Relaxed structures from a DFT study of interstitial C in HfS2 (P-3m1)

They can include metastable forms and reference structures, such as a clean host or a free molecule. Learned potentials proposed many of the starting structures, and made any amorphous part.

A periodic cell (CHf36S72, charge +2), relaxed in r2SCAN+rVV10:
109
Lattice="10.8913 -6.2881 -5.8801 0 12.5762 -5.8801 10.8913 6.2881 5.8801" pbc="T T T"
S 10.948 -2.158 -7.327
S 9.141 0.985 -7.35
S 12.755 0.98 -7.322
S 7.318 4.15 -7.325
S 10.953 4.072 -7.348
S 14.558 4.136 -7.307
S 5.523 7.311 -7.311
S 16.371 7.291 -7.319
S 3.691 10.444 -7.311
S 18.191 10.433 -7.322
S 7.285 10.471 -7.342
S 9.189 7.314 -7.225
S 12.719 7.414 -7.066
S 11.053 10.339 -7.063
S 14.432 10.362 -7.086
Hf 10.965 6.038 -5.957
Hf 9.002 9.499 -5.967
Hf 10.959 -0.08 -5.88
Hf 9.089 3.035 -5.871
Hf 7.323 6.235 -5.864
Hf 14.587 6.218 -5.875
Hf 3.707 6.291 -5.91
Hf 1.844 9.417 -5.887
Hf 16.375 9.394 -5.879
Hf 0.049 12.535 -5.889
Hf 3.664 12.54 -5.869
Hf 18.208 12.511 -5.876
Hf 12.791 3.022 -5.845
Hf 5.448 9.397 -5.845
Hf 10.94 12.521 -5.822
Hf 14.564 12.5 -5.808
Hf 7.278 12.581 -5.835
Hf 12.759 9.343 -5.294
S 9.115 -1.112 -4.46
S 7.281 2.02 -4.474
S 10.93 2.016 -4.451
S 9.124 5.127 -4.46
S 5.488 5.182 -4.463
S 7.328 8.355 -4.452
S 10.933 -4.242 -4.445
S 12.753 -1.111 -4.438
S 14.588 2.022 -4.436
S 12.745 5.131 -4.437
S 16.402 5.164 -4.443
S 3.677 8.346 -4.433
S 18.227 8.339 -4.445
S 1.856 11.493 -4.437
S 5.481 11.49 -4.43
S 9.084 11.475 -4.418
S 16.415 11.487 -4.416
S 20.017 11.491 -4.445
S 14.791 8.213 -4.325
S 12.741 11.615 -4.261
S 10.713 8.075 -4.119
C 12.159 8.384 -3.279
S 12.55 7.521 -1.833
S 7.282 4.14 -1.457
S 10.921 4.133 -1.501
S 18.21 4.121 -1.465
S 14.591 4.164 -1.481
S 5.467 7.286 -1.454
S 9.041 7.326 -1.479
S 16.404 7.277 -1.468
S 14.573 10.476 -1.462
S 1.866 1.002 -1.44
S 5.491 0.994 -1.432
S 9.133 0.962 -1.419
S 12.75 0.96 -1.401
S 16.35 0.952 -1.436
S 20.011 0.989 -1.45
S 3.668 4.131 -1.445
S 7.301 10.445 -1.445
S 10.893 10.517 -1.44
S 9.113 13.597 -1.445
S 12.751 13.608 -1.424
S 10.944 16.732 -1.446
Hf 16.394 3.02 -0.065
Hf 9.111 3.073 -0.062
Hf 10.79 6.211 -0.097
Hf 18.266 6.214 -0.062
Hf 1.857 3.081 0.008
Hf 5.474 3.098 -0.014
Hf 12.757 3.097 -0.048
Hf 20.025 3.074 -0.024
Hf 14.765 6.149 0.022
Hf 3.673 6.213 -0.006
Hf 7.248 6.24 -0.031
Hf 5.5 9.388 -0.013
Hf 9.095 9.419 0.003
Hf 16.38 9.395 -0.041
Hf 12.737 9.558 -0.007
Hf 7.299 12.546 0.002
Hf 10.907 12.6 0
Hf 9.107 15.69 -0.003
S 12.736 5.318 1.237
S 10.984 8.31 1.306
S 14.5 8.309 1.297
S 3.68 2.053 1.442
S 7.316 2.078 1.435
S 10.94 2.113 1.414
S 14.564 2.103 1.422
S 18.187 2.057 1.413
S 5.489 5.183 1.435
S 9.116 5.202 1.375
S 16.421 5.167 1.427
S 7.309 8.328 1.421
S 9.123 11.489 1.436
S 12.759 11.52 1.431
S 10.94 14.657 1.442

A periodic cell (CHf36S72, charge +2), relaxed in r2SCAN+rVV10:
109
Lattice="10.8913 -6.2881 -5.8801 0 12.5762 -5.8801 10.8913 6.2881 5.8801" pbc="T T T"
Hf 10.948 6.329 -11.702
S 7.481 4.314 -7.435
S 10.918 -2.125 -7.313
S 9.124 1.006 -7.326
S 12.739 1.043 -7.327
S 10.924 4.188 -7.322
S 14.529 4.182 -7.309
S 12.696 7.336 -7.322
S 5.461 7.359 -7.345
S 9.087 7.355 -7.321
S 3.618 10.471 -7.298
S 7.254 10.482 -7.323
S 10.866 10.49 -7.329
S 14.487 10.5 -7.313
S 16.384 7.356 -7.195
S 18.142 10.4 -7.181
Hf 10.972 -0.01 -5.918
Hf 9.107 3.14 -5.886
Hf 12.709 3.145 -5.87
Hf 16.308 3.085 -5.858
Hf 7.251 6.278 -5.88
Hf 10.871 6.282 -5.892
Hf 14.475 6.276 -5.893
Hf 5.465 9.427 -5.892
Hf 9.055 9.422 -5.882
Hf 12.631 9.435 -5.88
Hf 16.181 9.496 -5.881
Hf 3.655 12.568 -5.859
Hf 7.452 -0.084 -5.799
Hf 18.102 6.141 -5.788
Hf 1.887 9.401 -5.822
Hf 18.142 12.572 -5.842
S 7.138 2.123 -4.689
S 5.441 5.081 -4.674
S 10.899 2.077 -4.456
S 12.676 11.536 -4.456
S 10.917 -4.187 -4.417
S 9.151 -1.078 -4.413
S 12.726 -1.064 -4.445
S 14.514 2.065 -4.433
S 9.073 5.223 -4.445
S 12.694 5.234 -4.442
S 16.266 5.18 -4.41
S 3.658 8.328 -4.446
S 7.257 8.373 -4.444
S 10.867 8.378 -4.441
S 14.426 8.377 -4.448
S 1.842 11.522 -4.417
S 5.459 11.514 -4.436
S 9.069 11.532 -4.443
S 16.302 11.546 -4.422
S 19.993 11.53 -4.423
S 17.842 8.323 -4.048
C 16.908 8.414 -2.597
S 16.458 7.005 -1.761
S 14.4 10.53 -1.619
S 9.064 1.048 -1.453
S 10.877 4.183 -1.456
S 12.698 7.29 -1.47
S 1.827 1.026 -1.426
S 5.444 1.036 -1.442
S 12.701 1.046 -1.45
S 16.343 1.034 -1.417
S 19.98 1.008 -1.41
S 3.645 4.177 -1.448
S 7.256 4.19 -1.45
S 14.515 4.214 -1.43
S 18.209 4.156 -1.421
S 5.452 7.322 -1.443
S 9.054 7.354 -1.441
S 7.248 10.479 -1.384
S 10.839 10.506 -1.419
S 12.658 13.641 -1.425
S 10.933 16.784 -1.435
S 8.959 13.666 -1.25
Hf 16.38 9.41 -0.586
Hf 10.83 6.284 -0.051
Hf 12.717 9.418 -0.061
Hf 14.544 12.551 -0.073
Hf 7.256 -0.001 0.001
Hf 10.854 -0.005 -0.005
Hf 14.492 0.041 0.032
Hf 1.857 3.137 -0.007
Hf 5.458 3.125 -0.013
Hf 9.058 3.135 -0.018
Hf 12.674 3.105 -0.04
Hf 16.351 3.149 -0.02
Hf 20.003 3.082 -0.013
Hf 3.654 6.262 -0.002
Hf 7.248 6.267 0.008
Hf 10.888 12.575 0.04
Hf 9.256 15.836 -0.033
Hf 14.364 6.235 0.087
Hf 9.088 9.406 0.053
S 14.661 8.429 1.187
S 16.351 5.305 1.341
S 3.651 2.09 1.443
S 7.263 2.094 1.434
S 10.887 2.106 1.424
S 14.516 2.126 1.427
S 18.154 2.1 1.44
S 5.454 5.218 1.441
S 9.081 5.231 1.426
S 7.251 8.353 1.449
S 10.925 8.369 1.415
S 12.739 11.496 1.397
S 12.659 5.234 1.455
S 9.076 11.503 1.497
S 10.884 14.692 1.474

A periodic cell (CHf18S36, charge +4), relaxed in r2SCAN+rVV10:
55
Lattice="10.8913 0 0 5.4457 9.4321 0 0 0 11.7602" pbc="T T T"
Hf 5.371 3.161 0.061
Hf 9.028 3.159 0.107
Hf 12.65 9.426 0.058
S 3.568 2.011 1.382
S 10.831 2.033 1.425
S 12.639 5.25 1.419
S 5.393 5.261 1.387
S 8.953 5.287 1.416
S 10.746 8.439 1.376
S 14.475 8.395 1.398
S 7.188 2.096 1.47
S 7.183 8.374 1.71
C 6.369 7.877 2.94
S 5.503 7.322 4.108
S 10.952 4.191 4.418
S 1.855 1.028 4.49
S 5.502 1.041 4.468
S 9.181 0.995 4.465
S 3.685 4.288 4.514
S 7.307 4.256 4.467
S 9.114 7.321 4.494
S 12.852 7.277 4.519
Hf 1.883 3.124 5.822
Hf 9.112 3.119 5.779
Hf 10.943 6.289 5.831
Hf 5.505 3.126 5.899
Hf 12.758 9.429 5.908
Hf 3.719 0.005 5.953
Hf 10.955 0.183 6.064
Hf 7.491 6.185 6.068
Hf 14.35 6.146 6.199
S 3.676 2.117 7.326
S 7.335 2.103 7.301
S 5.522 5.293 7.313
S 7.278 8.354 7.305
S 10.961 8.355 7.332
S 14.636 8.361 7.314
S 10.94 2.183 7.366
S 9.209 5.176 7.373
S 12.626 5.154 7.454
S 5.504 1.121 10.206
S 1.73 0.99 10.344
S 8.931 1.107 10.27
S 7.202 4.095 10.273
S 3.57 4.17 10.322
S 10.803 4.183 10.348
S 5.411 7.363 10.331
S 8.949 7.363 10.335
S 12.619 7.365 10.314
Hf 3.785 0.136 11.478
Hf 10.647 0.094 11.583
Hf 7.185 6.101 11.569
Hf 10.828 6.287 11.742
Hf 14.419 6.279 11.691
Hf 12.634 3.155 11.754

A periodic cell (CHf36S72, charge +4), relaxed in r2SCAN+rVV10:
109
Lattice="10.8913 -6.2881 -5.8801 0 12.5762 -5.8801 10.8913 6.2881 5.8801" pbc="T T T"
S 14.42 4.26 -7.399
S 10.875 -2.105 -7.307
S 9.087 1.059 -7.325
S 12.688 1.056 -7.332
S 7.264 4.201 -7.326
S 10.875 4.202 -7.328
S 5.448 7.336 -7.318
S 9.074 7.329 -7.326
S 12.702 7.325 -7.333
S 16.331 7.353 -7.301
S 3.642 10.477 -7.327
S 7.253 10.479 -7.329
S 10.882 10.473 -7.336
S 18.175 10.534 -7.273
S 14.506 10.555 -7.247
Hf 16.111 3.255 -6.078
Hf 12.706 -3.136 -5.882
Hf 10.898 -0.007 -5.88
Hf 7.312 0.078 -5.89
Hf 12.619 3.141 -5.87
Hf 5.473 3.17 -5.89
Hf 9.066 3.167 -5.88
Hf 3.663 6.304 -5.858
Hf 7.257 6.299 -5.88
Hf 10.86 6.279 -5.869
Hf 1.853 9.442 -5.894
Hf 5.456 9.422 -5.882
Hf 9.05 9.417 -5.903
Hf 12.65 9.364 -5.924
Hf 16.35 9.438 -5.874
Hf 3.647 12.554 -5.882
Hf 7.24 12.551 -5.873
Hf 9.106 -3.129 -5.825
Hf 14.488 6.35 -5.837
Hf 18.386 12.466 -5.686
Hf 14.268 12.43 -5.616
S 12.73 -1.037 -4.456
S 14.516 2.12 -4.517
S 16.319 5.188 -4.49
S 10.879 8.386 -4.451
S 18.166 8.371 -4.459
S 9.073 11.517 -4.451
S 16.351 11.602 -4.488
S 10.915 -4.198 -4.431
S 9.082 -1.029 -4.43
S 7.266 2.116 -4.434
S 10.88 2.095 -4.434
S 5.46 5.241 -4.433
S 9.071 5.244 -4.435
S 12.693 5.241 -4.445
S 3.639 8.393 -4.436
S 7.265 8.385 -4.444
S 14.514 8.408 -4.439
S 1.838 11.519 -4.435
S 5.449 11.521 -4.436
S 20.075 11.462 -4.364
S 12.564 11.448 -4.337
C 17.265 1.586 -2.941
S 16.395 1.05 -1.776
S 5.447 1.027 -1.45
S 9.066 1.05 -1.456
S 7.27 4.075 -1.523
S 3.63 4.172 -1.455
S 11.035 10.559 -1.537
S 12.766 0.997 -1.372
S 19.981 1.024 -1.368
S 1.834 1.05 -1.448
S 10.904 4.18 -1.425
S 14.581 4.181 -1.394
S 18.138 4.212 -1.369
S 16.345 7.35 -1.43
S 5.492 7.362 -1.415
S 9.016 7.367 -1.392
S 12.695 7.358 -1.44
S 7.257 10.408 -1.389
S 14.531 10.492 -1.43
S 9.09 13.601 -1.441
S 12.725 13.622 -1.431
S 10.911 16.768 -1.437
Hf 7.246 6.037 -0.194
Hf 9.335 9.579 -0.248
Hf 3.607 6.274 -0.061
Hf 0.096 0.004 -0.013
Hf 10.805 -0.016 -0.045
Hf 5.401 3.066 0.005
Hf 9.118 3.085 0.036
Hf 12.719 3.15 0.006
Hf 10.886 6.283 -0.006
Hf 14.486 6.348 -0.04
Hf 12.799 9.45 0.045
Hf 7.254 12.573 -0.004
Hf 10.955 12.646 0.045
Hf 9.117 15.659 -0.046
Hf 16.358 3.397 0.19
S 3.627 2.086 1.442
S 7.259 2.083 1.426
S 10.908 2.076 1.438
S 14.589 2.071 1.395
S 18.112 2.07 1.409
S 5.466 5.22 1.362
S 9.023 5.25 1.391
S 12.701 5.254 1.423
S 10.845 8.433 1.377
S 9.099 11.463 1.373
S 16.334 5.358 1.519
S 14.539 8.382 1.453
S 12.725 11.537 1.455
S 10.902 14.687 1.451
S 7.209 8.375 1.73

A periodic cell (CHf18S36, charge +4), relaxed in r2SCAN+rVV10:
55
Lattice="10.8913 0 0 5.4457 9.4321 0 0 0 11.7602" pbc="T T T"
Hf 5.537 3.2 0.114
Hf 9.008 3.198 0.115
Hf 7.272 6.23 0.146
Hf 10.921 6.306 0.107
Hf 14.503 6.307 0.09
Hf 12.715 9.404 0.074
S 12.716 5.18 1.45
S 10.854 8.42 1.444
S 14.577 8.418 1.436
S 7.272 2.098 1.535
S 5.453 5.242 1.548
S 3.322 1.895 1.632
S 11.215 1.885 1.622
S 9.085 5.237 1.556
S 7.258 8.735 1.6
C 1.819 1.043 2.39
S 1.81 1.04 4.181
S 5.438 1.065 4.379
S 9.062 1.056 4.373
S 3.636 4.181 4.376
S 7.253 4.191 4.42
S 10.878 4.195 4.38
S 5.443 7.328 4.373
S 9.069 7.33 4.382
S 12.699 7.337 4.366
Hf 7.251 0.005 5.784
Hf 12.704 3.271 5.847
Hf 10.882 6.284 5.788
Hf 14.516 6.282 5.776
Hf 9.185 9.373 5.85
Hf 16.207 9.363 5.846
Hf 5.447 3.15 5.869
Hf 9.062 3.147 5.853
Hf 7.253 6.28 5.861
S 3.564 2.064 7.2
S 10.949 2.056 7.183
S 7.251 8.463 7.183
S 7.256 2.076 7.28
S 9.084 5.248 7.279
S 5.418 5.254 7.279
S 12.703 5.26 7.268
S 10.905 8.374 7.272
S 14.493 8.37 7.268
S 1.826 1.05 10.248
S 5.468 1.153 10.404
S 9.063 1.155 10.398
S 3.726 4.154 10.41
S 7.271 4.214 10.448
S 10.813 4.16 10.41
S 5.531 7.262 10.405
S 9.011 7.269 10.41
S 12.712 7.331 10.384
Hf 12.716 3.188 11.613
Hf 9.128 9.411 11.597
Hf 16.305 9.41 11.578

A periodic cell (CHf36S72, charge +1, atomic moments summing to 0.6 μB), relaxed in r2SCAN+rVV10:
109
Lattice="10.8913 -6.2881 -5.8801 0 12.5762 -5.8801 10.8913 6.2881 5.8801" pbc="T T T"
Hf 10.727 6.239 -11.411
S 7.203 4.197 -7.359
S 10.742 -2.117 -7.315
S 8.989 1.031 -7.325
S 12.613 1.026 -7.303
S 10.796 4.173 -7.307
S 14.427 4.162 -7.299
S 5.341 7.322 -7.338
S 8.976 7.317 -7.314
S 12.602 7.311 -7.307
S 16.23 7.304 -7.315
S 3.494 10.512 -7.269
S 7.15 10.46 -7.326
S 10.784 10.464 -7.311
S 14.413 10.451 -7.321
S 18.064 10.458 -7.294
Hf 12.557 -3.163 -5.942
Hf 10.787 -0.013 -5.876
Hf 14.415 -0.026 -5.858
Hf 8.983 3.119 -5.88
Hf 12.604 3.123 -5.873
Hf 16.23 3.108 -5.858
Hf 7.169 6.264 -5.883
Hf 10.793 6.269 -5.869
Hf 14.416 6.262 -5.87
Hf 18.042 6.263 -5.874
Hf 5.348 9.37 -5.912
Hf 8.974 9.411 -5.887
Hf 12.601 9.406 -5.88
Hf 16.226 9.402 -5.884
Hf 19.863 9.394 -5.852
Hf 14.414 12.547 -5.89
Hf 18.028 12.547 -5.862
Hf 10.789 12.555 -5.877
Hf 3.601 12.475 -5.722
S 12.588 -1.109 -4.463
S 7.135 2.089 -4.49
S 5.348 5.192 -4.492
S 7.144 8.37 -4.455
S 8.949 11.512 -4.454
S 8.96 -1.04 -4.439
S 10.785 2.075 -4.439
S 14.412 2.068 -4.43
S 8.965 5.22 -4.446
S 12.601 5.217 -4.437
S 16.232 5.214 -4.44
S 3.548 8.341 -4.45
S 18.03 8.345 -4.438
S 10.78 8.368 -4.444
S 14.414 8.363 -4.446
S 5.361 11.488 -4.412
S 12.597 11.509 -4.449
S 16.212 11.498 -4.447
S 10.777 -4.122 -4.335
S 19.741 11.436 -4.318
S 1.759 11.468 -4.319
S 14.419 4.138 -1.471
S 12.587 7.302 -1.499
S 16.263 7.298 -1.509
S 10.761 10.463 -1.457
S 14.423 10.492 -1.509
S 5.271 0.998 -1.406
S 8.962 1.034 -1.443
S 12.594 1.019 -1.441
S 16.248 1.015 -1.432
S 18.065 4.148 -1.426
S 3.55 4.198 -1.434
S 7.146 4.167 -1.423
S 10.779 4.157 -1.444
S 5.344 7.311 -1.416
S 8.964 7.32 -1.425
S 7.154 10.446 -1.422
S 8.972 13.608 -1.42
S 12.592 13.627 -1.423
S 19.957 0.982 -1.307
S 10.786 16.819 -1.303
C 1.374 0.879 -0.956
Hf 14.433 6.255 -0.106
Hf 12.62 9.417 -0.112
Hf 16.269 9.425 -0.12
Hf 7.183 -0.015 -0.037
Hf 5.332 3.124 0.007
Hf 8.966 3.129 0.013
Hf 12.602 3.113 -0.011
Hf 16.232 3.124 -0.004
Hf 7.153 6.263 0.016
Hf 10.791 6.25 -0.041
Hf 18.055 6.269 -0.027
Hf 8.956 9.418 0.001
Hf 10.786 12.542 0.005
Hf 14.421 12.548 -0.012
Hf 12.585 15.679 0.036
Hf 19.846 3.119 0.059
S 14.471 8.378 1.292
S 3.468 2.074 1.398
S 7.144 2.059 1.425
S 10.79 2.078 1.433
S 14.412 2.072 1.423
S 8.992 5.222 1.433
S 12.625 5.237 1.39
S 16.214 5.24 1.393
S 10.838 8.36 1.409
S 8.976 11.498 1.439
S 12.619 11.467 1.399
S 18.022 2.075 1.456
S 5.34 5.201 1.451
S 7.173 8.357 1.451
S 10.79 14.621 1.462
S 12.795 7.808 3.595

A periodic cell (CHf18S36, charge +1, atomic moments summing to 0.6 μB), relaxed in r2SCAN+rVV10:
55
Lattice="10.8913 0 0 5.4457 9.4321 0 0 0 11.7602" pbc="T T T"
Hf 7.262 0.054 0.006
Hf 5.384 3.383 0.06
S 3.583 2.095 1.21
S 7.315 8.585 1.24
S 10.71 8.602 1.196
S 7.161 2.183 1.386
S 10.817 2.212 1.442
S 5.379 5.412 1.424
S 9.005 5.375 1.409
S 12.639 5.368 1.396
S 14.436 8.478 1.416
S 1.933 0.891 4.546
S 5.49 0.874 4.517
S 9.152 0.857 4.461
S 7.319 3.98 4.51
S 10.985 3.98 4.514
S 5.51 7.112 4.494
S 9.148 7.096 4.49
S 12.788 7.098 4.485
S 3.7 3.882 4.629
Hf 9.128 2.931 5.939
Hf 9.151 9.144 5.872
Hf 5.508 9.221 5.891
Hf 12.793 9.203 5.859
Hf 5.603 2.946 5.978
Hf 1.765 2.982 5.967
Hf 3.707 6.077 5.952
Hf 7.317 6.089 5.964
Hf 10.965 6.098 5.968
S 7.324 8.194 7.344
S 10.986 8.177 7.339
S 14.59 8.19 7.34
S 7.375 1.85 7.362
S 10.933 1.867 7.367
S 5.52 5.037 7.396
S 9.142 5.032 7.361
S 12.764 5.036 7.397
S 3.833 1.715 7.642
C 4.16 1.03 9.227
S 5.654 1.396 10.048
S 1.501 1.272 10.2
S 9.018 7.321 10.163
S 8.995 1.17 10.312
S 3.579 4.309 10.304
S 7.206 4.327 10.318
S 10.81 4.312 10.307
S 12.653 7.448 10.272
S 5.373 7.462 10.288
Hf 3.573 0.195 11.184
Hf 8.998 3.259 11.733
Hf 10.808 6.419 11.74
Hf 14.446 6.405 11.675
Hf 7.221 6.461 11.703
Hf 10.854 0.119 11.755
Hf 12.603 3.267 11.755

A periodic cell (CHf18S36, charge +1, atomic moments summing to 0.6 μB), relaxed in r2SCAN+rVV10:
55
Lattice="10.8913 0 0 5.4457 9.4321 0 0 0 11.7602" pbc="T T T"
Hf 9.216 2.968 0.003
Hf 1.936 3.073 0.026
Hf 7.393 6.098 0.019
Hf 3.789 6.15 0.021
Hf 9.324 9.207 0.077
S 11.066 1.788 1.216
S 7.312 8.299 1.238
S 14.795 8.287 1.265
S 3.733 1.919 1.399
S 7.42 1.926 1.437
S 9.228 5.074 1.422
S 12.816 5.073 1.44
S 11.079 8.197 1.448
S 5.586 5.077 1.464
S 1.679 1.163 4.53
S 5.293 1.201 4.527
S 8.902 1.225 4.502
S 3.501 4.346 4.477
S 7.116 4.369 4.523
S 10.719 4.372 4.5
S 12.543 7.501 4.509
S 5.364 7.513 4.56
S 8.838 7.545 4.632
Hf 10.673 0.204 5.888
Hf 12.552 3.323 5.875
Hf 14.37 6.442 5.903
Hf 7.113 0.146 5.981
Hf 3.532 0.223 5.981
Hf 5.285 3.289 5.955
Hf 8.939 3.296 5.976
Hf 7.092 6.315 5.972
Hf 10.742 6.453 5.958
S 12.566 5.39 7.347
S 3.474 2.31 7.373
S 7.105 2.251 7.377
S 10.747 2.275 7.352
S 5.266 5.386 7.378
S 8.924 5.388 7.404
S 10.746 8.544 7.404
S 14.385 8.525 7.359
S 7.04 8.752 7.646
C 6.643 9.365 9.244
S 2.301 1.003 10.069
S 9.1 0.964 10.191
S 5.56 6.915 10.229
S 5.61 0.892 10.344
S 3.776 4.017 10.338
S 7.403 4.023 10.329
S 11.04 4.045 10.295
S 9.229 7.183 10.323
S 12.854 7.166 10.317
Hf 5.655 9.244 11.21
Hf 11.028 6.119 11.703
Hf 12.908 9.268 11.732
Hf 5.584 2.977 11.756

A periodic cell (CHf18S36, charge +3, atomic moments summing to 0.6 μB), relaxed in r2SCAN+rVV10:
55
Lattice="10.8913 0 0 5.4457 9.4321 0 0 0 11.7602" pbc="T T T"
Hf 7.209 0.124 0.019
Hf 5.282 3.209 0
Hf 10.716 6.224 0.021
Hf 14.367 6.339 0.032
Hf 10.734 0.042 0.07
Hf 8.916 3.202 0.071
Hf 12.557 3.202 0.068
S 3.474 2.13 1.443
S 5.298 5.294 1.445
S 7.127 8.434 1.444
S 10.739 2.146 1.481
S 7.096 2.164 1.479
S 8.899 5.302 1.479
S 12.546 5.287 1.48
S 14.369 8.437 1.486
S 10.66 8.481 1.604
C 10.352 8.67 3.304
S 5.547 0.599 4.202
S 9.475 7.454 4.226
S 9.194 0.975 4.411
S 3.784 4.103 4.374
S 7.366 4.139 4.384
S 11.045 4.149 4.416
S 5.615 7.288 4.37
S 12.871 7.256 4.407
S 2.022 0.952 4.454
Hf 1.944 3.065 5.808
Hf 9.224 3.081 5.806
Hf 3.752 6.238 5.76
Hf 7.29 6.192 5.835
Hf 5.591 9.4 5.81
Hf 5.564 3.214 5.854
Hf 11.142 6.182 5.936
Hf 12.933 9.301 5.928
Hf 9.19 9.384 6.058
S 7.329 2.014 7.182
S 9.196 5.255 7.182
S 11.013 2.046 7.262
S 3.825 2.073 7.281
S 5.599 5.185 7.277
S 12.919 5.16 7.289
S 7.383 8.26 7.279
S 11.059 8.309 7.332
S 14.709 8.267 7.279
S 1.61 1.126 10.322
S 7.122 4.229 10.342
S 3.461 4.252 10.35
S 5.275 7.399 10.349
S 5.311 1.051 10.393
S 8.932 1.113 10.354
S 10.729 4.231 10.357
S 8.968 7.394 10.376
S 12.479 7.428 10.455
Hf 3.369 0.106 11.682
Hf 7.092 6.337 11.747

A periodic cell (CHf36S72, charge +3, atomic moments summing to 0.6 μB), relaxed in r2SCAN+rVV10:
109
Lattice="10.8913 -6.2881 -5.8801 0 12.5762 -5.8801 10.8913 6.2881 5.8801" pbc="T T T"
S 10.898 -2.495 -7.599
S 10.896 4.18 -7.357
S 14.546 4.174 -7.351
S 16.343 7.284 -7.353
S 14.513 10.445 -7.361
S 18.141 10.482 -7.353
S 9.103 1.022 -7.344
S 12.674 1.018 -7.348
S 7.239 4.169 -7.34
S 5.463 7.289 -7.326
S 9.085 7.304 -7.334
S 12.725 7.302 -7.338
S 3.679 10.418 -7.337
S 7.292 10.438 -7.333
S 10.901 10.453 -7.335
Hf 9.046 3.182 -5.951
Hf 12.748 3.174 -5.952
Hf 16.312 9.344 -5.958
Hf 16.314 3.107 -5.867
Hf 3.671 6.287 -5.851
Hf 7.276 6.28 -5.879
Hf 10.901 6.274 -5.91
Hf 14.522 6.263 -5.882
Hf 18.151 6.288 -5.865
Hf 5.492 9.386 -5.894
Hf 9.105 9.391 -5.892
Hf 12.703 9.396 -5.911
Hf 0.163 12.49 -5.856
Hf 3.737 12.488 -5.905
Hf 7.301 12.522 -5.896
Hf 10.89 12.532 -5.883
Hf 9.063 -3.157 -5.774
Hf 10.889 0.207 -5.824
Hf 5.479 3.11 -5.837
Hf 17.955 12.438 -5.836
S 12.63 -1.129 -4.588
S 19.974 11.598 -4.594
S 10.929 -4.238 -4.477
S 9.139 -1.068 -4.503
S 14.499 2.047 -4.485
S 7.302 2.054 -4.469
S 9.099 5.199 -4.466
S 12.711 5.202 -4.465
S 16.337 5.215 -4.453
S 10.916 8.346 -4.458
S 14.536 8.364 -4.468
S 18.163 8.393 -4.489
S 12.736 11.495 -4.469
S 16.288 11.467 -4.452
S 10.899 2.137 -4.441
S 5.477 5.213 -4.435
S 7.293 8.346 -4.444
S 3.657 8.361 -4.442
S 1.889 11.468 -4.449
S 5.508 11.467 -4.445
S 9.105 11.485 -4.448
S 20.293 1.198 -1.714
S 5.499 0.999 -1.457
S 12.696 1.044 -1.466
S 16.355 1.007 -1.473
S 3.651 4.126 -1.461
S 5.456 7.31 -1.454
S 7.229 10.474 -1.458
S 9.086 13.59 -1.454
S 10.944 16.745 -1.46
S 1.925 0.958 -1.445
S 9.104 1.019 -1.446
S 18.202 4.141 -1.438
S 7.301 4.164 -1.445
S 10.901 4.159 -1.413
S 14.51 4.183 -1.433
S 9.132 7.315 -1.372
S 16.32 7.311 -1.427
S 10.918 10.405 -1.37
S 14.537 10.45 -1.409
S 12.729 13.565 -1.441
S 12.638 7.353 -1.29
Hf 14.456 -0.028 -0.078
Hf 16.329 3.128 -0.057
Hf 3.635 6.24 -0.061
Hf 18.143 6.267 -0.053
Hf 8.976 9.465 -0.072
Hf 9.101 15.701 -0.067
Hf 1.948 3.007 0.021
Hf 5.505 3.109 -0.037
Hf 9.075 3.071 0.027
Hf 12.73 3.094 0.037
Hf 10.872 6.127 0.037
Hf 7.252 6.257 -0.009
Hf 14.522 6.261 0.039
Hf 12.815 9.491 0.038
Hf 10.891 12.559 -0.005
Hf 12.748 15.648 -0.036
S 3.697 2.023 1.428
S 7.271 2.048 1.437
S 10.907 2.045 1.443
S 14.554 2.046 1.406
S 18.177 2.012 1.368
S 5.426 5.205 1.403
S 16.378 5.192 1.414
S 7.255 8.362 1.422
S 9.068 11.506 1.423
S 10.89 14.669 1.403
S 9.052 5.187 1.46
S 12.719 5.19 1.472
S 14.548 8.357 1.475
S 12.719 11.538 1.462
S 10.806 8.404 1.601
C 10.337 8.674 3.272

A periodic cell (CHf18S36, charge +3, atomic moments summing to 0.6 μB), relaxed in r2SCAN+rVV10:
55
Lattice="10.8913 0 0 5.4457 9.4321 0 0 0 11.7602" pbc="T T T"
Hf 0.072 0.057 0.027
Hf 7.302 0.166 0.097
Hf 10.748 6.249 0.119
Hf 3.823 6.26 0.061
S 12.755 5.363 1.338
S 3.684 2.15 1.396
S 7.309 2.192 1.436
S 10.931 2.162 1.407
S 5.551 5.252 1.425
S 7.315 8.397 1.416
S 10.974 8.403 1.395
S 14.54 8.394 1.388
S 9.058 5.251 1.466
S 1.842 1.04 4.383
S 5.366 1.007 4.442
S 3.582 4.063 4.434
S 9.018 0.952 4.472
S 7.198 4.133 4.466
S 10.858 4.113 4.451
S 5.325 7.312 4.509
S 9.01 7.302 4.453
S 12.699 7.293 4.479
Hf 0.127 0.069 5.706
Hf 7.119 0.001 5.795
Hf 3.572 6.066 5.79
Hf 10.814 6.215 5.828
Hf 9.023 3.099 5.88
Hf 7.208 6.228 5.889
Hf 9.043 9.37 5.941
Hf 5.42 3.088 5.963
Hf 12.653 3.104 5.959
S 7.226 2 7.328
S 10.841 1.99 7.307
S 5.379 5.186 7.326
S 9.03 5.192 7.312
S 12.654 5.194 7.317
S 10.842 8.308 7.314
S 7.15 8.366 7.295
S 3.585 2.035 7.355
S 14.395 8.199 7.564
C 13.288 8.258 8.761
S 12.867 7.417 10.109
S 1.86 1.086 10.311
S 5.519 1.057 10.311
S 9.128 1.082 10.325
S 7.309 4.23 10.268
S 3.687 4.251 10.293
S 10.931 4.29 10.312
S 5.484 7.384 10.3
S 9.157 7.368 10.303
Hf 1.864 3.187 11.727
Hf 5.485 3.169 11.661
Hf 9.125 3.173 11.68
Hf 7.303 6.342 11.667
Hf 3.666 0.049 11.755
